Relaxed structures: Sc4InB2N7

In Sc4InB2N7, every In atom was replaced by Ga or Y. Each began in the structure of Sc4InB2N7, and the atoms and the lattice relaxed within its symmetry.

Sc4GaB2N7 (Cm), held on the lattice of Sc4InB2N7, relaxed in PBE (VASP):
{"group": "Cm", "cell": {"a": 13.454, "b": 3.017, "c": 8.388, "beta": 103.13}, "sites": [["B", "2a", 0.2321, 0, 0.9587], ["B", "2a", 0.2842, 0.5, 0.1857], ["Ga", "2a", 0.3495, 0.5, 0.7033], ["N", "2a", 0.0153, 0, 0.5012], ["N", "2a", 0.0549, 0.5, 0.1918], ["N", "2a", 0.1317, 0, 0.8711], ["N", "2a", 0.2168, 0.5, 0.5686], ["N", "2a", 0.2814, 0.5, 0.0149], ["N", "2a", 0.2881, 0, 0.2659], ["N", "2a", 0.4294, 0, 0.8034], ["Sc", "2a", 0.0145, 0, 0.0043], ["Sc", "2a", 0.0854, 0.5, 0.6898], ["Sc", "2a", 0.1632, 0, 0.3952], ["Sc", "2a", 0.4534, 0, 0.3461]]}
